Computed properties of Cd6Au (R-3)

Cd6Au was derived from Ag6Cu (R-3) by replacing Ag by Cd, then replacing Cu by Au.

We optimised the atoms and lattice with plane-wave PBEsol in our DFT code, keeping the symmetry. For comparison we relaxed it with the hybrid HSE06 (our DFT code), the machine-learned potential SevenNet-l3i5 and r2SCAN (our DFT code).

Computing times, on virtual CPUs of a shared AMD EPYC server
Method | k-points | One run
PBEsol (our DFT code) | 7×7×7 | 40 s on 1 CPU
r2SCAN-L (VASP) | 7×7×7 | not given
r2SCAN (our DFT code) | 7×7×7 | 33 s on 1 CPU
HSE06 (our DFT code) | 6×6×6 | 71 s on 6 CPUs
HSE12s (our DFT code) | 6×6×6 | 60 s on 6 CPUs
SevenNet-l3i5 | n/a | under 1 s on 1 CPU
One run is the wall time to compute the 7-atom cell from scratch, at fixed geometry with those k-points, plus any analysis of its bands, orbitals and charges, which differs between methods.

PBEsol: This metal's shear constants change too much with the k-mesh or smearing to give. HSE06 tends to make a metal's bands too wide and its moments too large, so a GGA is often nearer to measurement. The density of states is a broadened average over interpolated bands, and can be 20% or more from the value at the Fermi level itself.

Formation energy (eV/atom): PBEsol gives −0.037, HSE06 gives −0.057, SevenNet-l3i5 gives −0.060, r2SCAN gives −0.051
Volume per atom (Å³): PBEsol gives 20.18, HSE06 gives 21.23, SevenNet-l3i5 gives 21.69, r2SCAN gives 21.44
Bulk modulus (GPa): PBEsol gives 53, SevenNet-l3i5 gives 48, r2SCAN gives 52
Density of states at E_F (states/eV per atom): PBEsol gives 0.30, HSE06 gives 0.30, r2SCAN gives 0.26
Highest phonon at Γ (cm⁻¹): PBEsol gives 145, HSE06 gives 134, SevenNet-l3i5 gives 133, r2SCAN gives 147

It has no band gap in PBEsol, and the states at the Fermi level are mainly Cd p and Cd s. It has none in HSE06 or HSE12s either.

At 0 K, SevenNet-l3i5 finds no imaginary vibration in a supercell of 56 atoms.

data_Cd6Au
_symmetry_space_group_name_H-M 'R-3'
_symmetry_Int_Tables_number 148
_cell_length_a 7.726
_cell_length_b 7.726
_cell_length_c 8.197
_cell_angle_alpha 90
_cell_angle_beta 90
_cell_angle_gamma 120
loop_
_atom_site_label
_atom_site_fract_x
_atom_site_fract_y
_atom_site_fract_z
Au1 0 0 0
Cd1 0.4273 0.1431 0.0089